Relaxed structures: In2GaPAs2

In In2GaPAs2, every Ga atom was replaced by B or Al. Each began in the structure of In2GaPAs2, and the atoms and the lattice relaxed within its symmetry.

In2GaPAs2 (Pm), relaxed in r2SCAN (VASP):
{"group": "Pm", "cell": {"a": 7.214, "b": 4.166, "c": 10.239, "beta": 90.02}, "sites": [["As", "1a", 0.33, 0, 0.665], ["As", "1a", 0.6678, 0, 0.3214], ["As", "1b", 0.499, 0.5, 0.0127], ["As", "1b", 0.8367, 0.5, 0.6723], ["Ga", "1a", 0.0069, 0, 0.2465], ["Ga", "1b", 0.4928, 0.5, 0.2515], ["In", "1a", 0.3265, 0, 0.9215], ["In", "1a", 0.6679, 0, 0.5789], ["In", "1b", 0.1651, 0.5, 0.568], ["In", "1b", 0.8404, 0.5, 0.9292], ["P", "1a", 0.0014, 0, 0.0155], ["P", "1b", 0.1655, 0.5, 0.3176]]}

In2GaPAs2 (Pm), relaxed in PBEsol (VASP):
{"group": "Pm", "cell": {"a": 7.192, "b": 4.154, "c": 10.214, "beta": 90.03}, "sites": [["As", "1a", 0.3298, 0, 0.6648], ["As", "1a", 0.6679, 0, 0.3213], ["As", "1b", 0.499, 0.5, 0.0128], ["As", "1b", 0.8369, 0.5, 0.6726], ["Ga", "1a", 0.0072, 0, 0.2468], ["Ga", "1b", 0.4923, 0.5, 0.2521], ["In", "1a", 0.3263, 0, 0.9212], ["In", "1a", 0.668, 0, 0.5787], ["In", "1b", 0.165, 0.5, 0.5672], ["In", "1b", 0.8409, 0.5, 0.9295], ["P", "1a", 0.0016, 0, 0.0157], ["P", "1b", 0.1652, 0.5, 0.3173]]}

In2BPAs2 (Pm), relaxed in PBEsol (VASP):
{"group": "Pm", "cell": {"a": 7.559, "b": 3.81, "c": 9.181, "beta": 93.38}, "sites": [["As", "1a", 0.3319, 0, 0.3249], ["As", "1a", 0.613, 0, 0.7097], ["As", "1b", 0.504, 0.5, 0.9969], ["As", "1b", 0.8593, 0.5, 0.3296], ["B", "1a", 0.1327, 0, 0.8081], ["B", "1b", 0.4824, 0.5, 0.7733], ["In", "1a", 0.28, 0, 0.0403], ["In", "1a", 0.6632, 0, 0.4225], ["In", "1b", 0.1756, 0.5, 0.4545], ["In", "1b", 0.8434, 0.5, 0.0443], ["P", "1a", 0.8914, 0, 0.8682], ["P", "1b", 0.2231, 0.5, 0.7278]]}

In2AlPAs2 (Pm), relaxed in r2SCAN (VASP):
{"group": "Pm", "cell": {"a": 7.211, "b": 4.164, "c": 10.227, "beta": 90.02}, "sites": [["Al", "1a", 0.0069, 0, 0.2473], ["Al", "1b", 0.493, 0.5, 0.2523], ["As", "1a", 0.3302, 0, 0.665], ["As", "1a", 0.668, 0, 0.3199], ["As", "1b", 0.4989, 0.5, 0.0136], ["As", "1b", 0.8365, 0.5, 0.6721], ["In", "1a", 0.3265, 0, 0.9216], ["In", "1a", 0.6679, 0, 0.5783], ["In", "1b", 0.1651, 0.5, 0.568], ["In", "1b", 0.8402, 0.5, 0.9292], ["P", "1a", 0.0014, 0, 0.0163], ["P", "1b", 0.1653, 0.5, 0.3164]]}

In2AlPAs2 (Pm), held on the lattice of In2GaPAs2, relaxed in r2SCAN (VASP):
{"group": "Pm", "cell": {"a": 7.213, "b": 4.168, "c": 10.236, "beta": 90.05}, "sites": [["Al", "1a", 0.0069, 0, 0.2473], ["Al", "1b", 0.493, 0.5, 0.2523], ["As", "1a", 0.3302, 0, 0.6649], ["As", "1a", 0.668, 0, 0.32], ["As", "1b", 0.4989, 0.5, 0.0136], ["As", "1b", 0.8365, 0.5, 0.6721], ["In", "1a", 0.3266, 0, 0.9216], ["In", "1a", 0.668, 0, 0.5783], ["In", "1b", 0.1651, 0.5, 0.568], ["In", "1b", 0.8403, 0.5, 0.9292], ["P", "1a", 0.0014, 0, 0.0163], ["P", "1b", 0.1653, 0.5, 0.3164]]}

In2AlPAs2 (Pm), held on the lattice of In2GaPAs2, relaxed in PBEsol (VASP):
{"group": "Pm", "cell": {"a": 7.191, "b": 4.156, "c": 10.212, "beta": 90.06}, "sites": [["Al", "1a", 0.0072, 0, 0.2475], ["Al", "1b", 0.4926, 0.5, 0.253], ["As", "1a", 0.33, 0, 0.6647], ["As", "1a", 0.6682, 0, 0.3202], ["As", "1b", 0.4989, 0.5, 0.0133], ["As", "1b", 0.8367, 0.5, 0.6724], ["In", "1a", 0.3263, 0, 0.9212], ["In", "1a", 0.6681, 0, 0.5784], ["In", "1b", 0.1649, 0.5, 0.5675], ["In", "1b", 0.8406, 0.5, 0.9293], ["P", "1a", 0.0015, 0, 0.0159], ["P", "1b", 0.1649, 0.5, 0.3165]]}
